Relaxed structures: Al5P4As

Films of Al5P4As with (100) faces were cut to different thicknesses. Each has the bulk's composition, and bare surfaces. Indices refer to the conventional cell of the ordered crystal (I-4). On the cubic axes of the simpler crystal in which P and As aren't told apart, (100) is of the type {310}. The in-plane lattice was held at the bulk's, and all atoms relaxed.

Al5P4As (I-4), relaxed in PBE (GPAW):
{"group": "I-4", "cell": {"a": 8.782, "c": 5.555}, "sites": [["Al", "2d", 0, 0.5, 0.75], ["Al", "8g", 0.1025, 0.7955, 0.2423], ["As", "2b", 0, 0, 0.5], ["P", "8g", 0.0998, 0.3018, 0]]}

The (100) surface of Al5P4As (I-4), 4.4 Å film, relaxed in PBE (GPAW):
10
Lattice="8.782 0 0 0 5.555 0 0 0 16.5913" pbc="T T F"
P 1.067 5.355 6.518
P 6.939 3.005 7.203
Al 2.769 4.192 7.599
Al 2.035 1.215 8.049
As 4.391 0.299 8.296
Al 0 4.108 8.296
Al 6.747 1.215 8.542
Al 6.014 4.192 8.992
P 1.843 3.005 9.389
P 7.715 5.355 10.074

The (100) surface of Al5P4As (I-4), 8.8 Å film, relaxed in PBE (GPAW):
20
Lattice="8.782 0 0 0 5.555 0 0 0 20.9824" pbc="T T F"
P 0.579 5.256 6.477
Al 6.988 5.174 7.339
P 7.13 2.761 7.357
Al 2.154 0.867 7.718
As 4.511 0.098 8.145
Al 0.245 3.791 8.289
Al 6.135 1.726 9.213
P 1.94 2.592 9.336
P 7.848 5.554 9.828
Al 3.706 4.122 10.002
Al 0.685 1.345 10.98
P 5.325 2.776 11.154
P 2.451 5.37 11.646
Al 7.039 4.504 11.769
Al 4.147 1.013 12.693
As 8.662 2.876 12.838
Al 2.237 3.644 13.265
Al 6.185 2.396 13.643
P 6.043 5.539 13.626
P 3.812 2.479 14.505

The (100) surface of Al5P4As (I-4), 13.2 Å film, relaxed in PBE (GPAW):
30
Lattice="8.782 0 0 0 5.555 0 0 0 25.3734" pbc="T T F"
P 0.454 5.278 6.502
P 7.154 2.705 7.348
Al 6.821 5.038 7.263
Al 2.074 0.945 7.639
As 4.435 0.099 8.097
Al 0.134 3.891 8.385
Al 6.129 1.644 9.176
P 1.907 2.668 9.244
Al 3.645 4.164 9.992
P 7.843 5.519 9.987
Al 0.859 1.304 10.901
P 5.29 2.813 11.022
P 2.667 5.53 11.735
Al 6.987 4.243 11.827
Al 4.391 1.363 12.687
As 0 2.778 12.687
Al 1.795 4.243 13.547
P 6.115 5.53 13.639
P 3.492 2.813 14.351
Al 7.923 1.304 14.473
Al 5.137 4.164 15.381
P 0.939 5.519 15.386
P 6.876 2.668 16.13
Al 2.653 1.644 16.197
Al 8.648 3.891 16.988
As 4.347 0.099 17.276
Al 6.708 0.945 17.734
P 1.628 2.705 18.025
Al 1.961 5.038 18.11
P 8.328 5.278 18.871

The (100) surface of Al5P4As (I-4), 17.6 Å film, relaxed in PBE (GPAW):
40
Lattice="8.782 0 0 0 5.555 0 0 0 29.7644" pbc="T T F"
P 0.5 5.268 6.499
Al 6.888 5.092 7.316
P 7.139 2.723 7.367
Al 2.114 0.928 7.648
As 4.464 0.101 8.114
Al 0.174 3.852 8.357
Al 6.12 1.671 9.2
P 1.936 2.651 9.257
P 7.854 5.516 9.945
Al 3.658 4.173 10.003
Al 0.859 1.288 10.897
P 5.286 2.829 11.059
Al 7.013 4.265 11.797
P 2.658 5.512 11.756
Al 4.349 1.379 12.71
As 0.001 2.771 12.674
P 6.121 0.022 13.573
Al 1.825 4.173 13.556
Al 7.878 1.355 14.484
P 3.509 2.758 14.473
Al 5.295 4.132 15.28
P 0.882 5.536 15.291
Al 2.566 1.396 16.209
P 7.052 2.8 16.191
Al 0.042 4.157 17.054
As 4.39 5.549 17.09
Al 6.16 1.488 17.967
P 1.733 2.734 18.009
P 7.887 0.051 18.706
Al 3.532 4.066 18.867
Al 0.733 1.396 19.761
P 5.319 2.738 19.819
P 2.455 5.428 20.508
Al 7.053 4.448 20.564
Al 4.217 1.074 21.407
As 8.709 2.879 21.651
Al 2.277 3.705 22.116
Al 6.286 2.315 22.448
P 6.034 5.501 22.397
P 3.891 2.491 23.266
